Magnetic moments of BiNi7O12 (Cm)

The starting structure is that of BiMn7O12 (Cm), with Mn replaced by Ni.

Method
VASP relaxed the atoms and the lattice in PBE+U, with PBE PAW potentials (O, Ni_pv, Bi), a 520 eV cutoff, Gaussian smearing of 0.05 eV, U = 6.2 eV on Ni d and 5×5×5 k-points along the computed cell's own vectors. r2SCAN was run once at that geometry, with no U, from the same starting spins. The spins are collinear and spin–orbit coupling is left out, so no moment has an orbital part. An atom's moment is the part within a sphere round it, so the atoms' moments needn't add up to the cell's. In a test, such moments on V to Ni lay typically 0.2 to 0.4 μB from measured ordered moments. In a test, a search of spin orders like the one below ended with antiparallel spins for three in four known antiferromagnets, and with parallel ones for seven in eight ferromagnets.

Computing times, on virtual CPUs of a shared server
Method | k-points | Work | Runs | Total CPU time
PBE+U (VASP) | 5×5×5 | 1 cell of 20 atoms, relaxed | 15 | 26 h
r2SCAN (VASP) | 5×5×5 | 1 cell of 20 atoms, fixed geometry | 1 | 85 min
A total includes any relaxation, mostly from another method's geometry, and further runs for band edges, spin states, other properties or references, whose cells and meshes can differ.

In a metal, r2SCAN tends to overstate moments. The PBE+U formation energy is against the pure elements, each relaxed by the same method but with no U on Ni. It includes the fitted corrections of Wang et al. (2021) that the Materials Project uses: −0.687 eV for each O and −2.541 eV for each Ni. In a test on known compounds, such values lay typically 0.05 eV per atom from measured enthalpies, and over 0.18 in one case of ten. It doesn't show whether the crystal is stable against other compounds.

Structure
The crystal is monoclinic, Cm (No. 8), with a = 10.310 Å, b = 7.329 Å, c = 7.323 Å, β = 134.5°. These and the sites are of the conventional cell, and the computed one has 20 atoms.

Element | Site | Position | Spin moment in PBE+U (μB) | Spin moment in r2SCAN (μB)
O | 2a | 0.3036, 0, 0.4663 | −0.20 | −0.02
O | 2a | 0.3309, 0, 0.1366 | −0.18 | 0.05
O | 2a | 0.7008, 0, 0.5316 | −0.19 | −0.02
O | 2a | 0.6829, 0, 0.8641 | −0.18 | 0.00
O | 4b | 0.1747, 0.3112, 0.1779 | −0.19 | 0.00
O | 4b | 0.4990, 0.3236, 0.6842 | −0.19 | 0.00
O | 4b | 0.3239, 0.1898, 0.8170 | −0.18 | 0.00
O | 4b | 0.0009, 0.1749, 0.3083 | −0.18 | 0.00
Ni | 2a | 0.5028, 0, 0.4995 | 1.32 | 0.99
Ni | 2a | 0.4984, 0, 0.0008 | 1.32 | 0.99
Ni | 2a | 0.9994, 0, 0.4966 | 1.31 | 0.99
Ni | 4b | 0.2508, 0.2493, 0.4976 | 1.30 | 0.85
Ni | 4b | 0.2490, 0.2484, 0.9985 | 1.45 | 1.10
Bi | 2a | 0.9914, 0, 0.9959 | 0.03 | 0.01

Results
Property | Method and value
Net spin moment of the 20-atom cell | PBE+U gives 7.00 μB, r2SCAN gives 7.00 μB
Formation energy | PBE+U gives −0.998 eV/atom
Volume | PBE+U gives 9.86 Å³ per atom

In PBE+U the state given has parallel spins, and no gap or one of under 0.1 eV. Its spins started with sizes of 1 μB on Ni. The crystal was first relaxed from a start with parallel spins, and two other patterns of signs were then tried at that geometry. The first state is the one given. The nearest other had antiparallel spins that don't cancel, with a net moment of 1.00 μB for this cell, and lay 44 meV per atom of Ni above it. An order that wasn't tried may lie lower. The relaxation kept the symmetry of the atoms and their starting spins. Any distortions of under 0.02 Å were then averaged out.